Computed properties of LaOs2Hg2C (P4/mmm)

LaOs2Hg2C was modelled from LaRu2Zn2C (P4/mmm) by replacing Ru by Os, then replacing Zn by Hg.

We optimised the atoms and lattice with plane-wave r2SCAN in our DFT code, keeping the symmetry. For comparison we relaxed it with the hybrid HSE06 (our DFT code), r2SCAN+SOC (our DFT code) and the machine-learned potential PET-OMAD-S.

Computing times, on virtual CPUs of a shared AMD EPYC server
Method | k-points | One run
r2SCAN (our DFT code) | 10×10×7 | 54 s on 1 CPU
r2SCAN (VASP) | 10×10×7 | not given
OFR2 (VASP) | 10×10×7 | not given
r2SCAN+SOC (our DFT code) | 10×10×7 | 53 s on 2 CPUs
HSE06 (our DFT code) | 8×8×6 | 39 s on 6 CPUs
PET-OMAD-S | n/a | under 1 s on 1 CPU
One run is the wall time to compute the 6-atom cell from scratch, at fixed geometry with those k-points, plus any analysis of its bands, orbitals and charges, which differs between methods.

A machine-learned potential finds that this structure, once disturbed, distorts and gains at least 55 meV per atom. The formation energy's elemental references include diamond-cubic C. HSE06 tends to make a metal's bands too wide and its moments too large, so a GGA is often nearer to measurement. The density of states is a broadened average over interpolated bands, and can be 20% or more from the value at the Fermi level itself.

The crystal is tetragonal (P4/mmm). Its primitive cell in fractional coordinates:
a, b, c = 4.15, 4.15, 6.372 Å; α, β, γ = 90°, 90°, 90°
C 0 0 0.5
Hg 0.5 0.5 0.2129
Hg 0.5 0.5 0.7871
Os 0 0.5 0.5
Os 0.5 0 0.5
La 0 0 0

Property | r2SCAN | HSE06 | r2SCAN+SOC | PET-OMAD-S
Formation energy (eV/atom) | 0.097 | 0.109 | 0.038 | 0.078
Volume per atom (Å³) | 18.29 | 18.10 | 18.25 | 17.80
Bulk modulus (GPa) | n/a | 172 | n/a | 173
Density of states at E_F (states/eV per atom) | 0.65 | 0.48 | 0.56 | n/a
Shear modulus (GPa) | n/a | 87 | n/a | 80
Debye temperature from elasticity (K) | n/a | 312 | n/a | 299
Highest phonon at Γ (cm⁻¹) | n/a | 397 | n/a | 501

It has no band gap in r2SCAN, and the states at the Fermi level are mainly Os d. It has none in HSE06 either.

At 0 K, LDA in our DFT code finds no imaginary vibration at the zone centre, though PET-OMAD-S finds it unstable, with imaginary vibration at the zone centre (down to 65i cm⁻¹). In r2SCAN it is unstable against its elements.